Crystal record: CoCuO4 (Cmmm)

The starting structure is that of PdO2 (P4_2/mnm), with Pd replaced by equal parts of Co and Cu in one ordered arrangement.

PBEsol: plane-wave DFT (VASP), gave the structure
MACE-MPA-0: machine-learned potential, relaxed for itself

Computing times, on virtual CPUs of a shared server
Method | k-points | One run
PBEsol (VASP) | 8×8×12 | 2.8 min on 2 CPUs
MACE-MPA-0 | n/a | under 1 s on 1 CPU
One run is the wall time to compute the 6-atom cell from scratch, at fixed geometry with those k-points, plus any analysis of its bands, orbitals and charges, which differs between methods.

The density of states is a broadened average over interpolated bands, and can be 20% or more from the value at the Fermi level itself. PBEsol often misses the gap of magnetic compounds like this one. Bulk CoCuO4 was computed with parallel spins. At its relaxed geometry under PBEsol, the lower of two antiparallel starts ends within 15 meV per magnetic atom, so the true order is left open.

data_CoCuO4
_symmetry_space_group_name_H-M 'Cmmm'
_symmetry_Int_Tables_number 65
_cell_length_a 6.042
_cell_length_b 6.194
_cell_length_c 2.904
_cell_angle_alpha 90
_cell_angle_beta 90
_cell_angle_gamma 90
loop_
_atom_site_label
_atom_site_fract_x
_atom_site_fract_y
_atom_site_fract_z
O1 0.2034 0 0.5
O2 0 0.3139 0
Co1 0 0.5 0.5
Cu1 0 0 0

At 0 K, MACE-MPA-0 finds no imaginary vibration in a supercell of 48 atoms.

Formation energy (eV/atom): PBEsol gives −0.617
Spin moment per atom (μB): PBEsol gives 0.31
Volume per atom (Å³): PBEsol gives 9.06, MACE-MPA-0 gives 9.51
Bulk modulus (GPa): MACE-MPA-0 gives 154
Density of states at E_F (states/eV per atom): PBEsol gives 0.71

It has no band gap in PBEsol, and the states at the Fermi level are mainly O p, Cu d and Co d. In GPAW, PBEsol gives a formation energy of −0.544 eV/atom.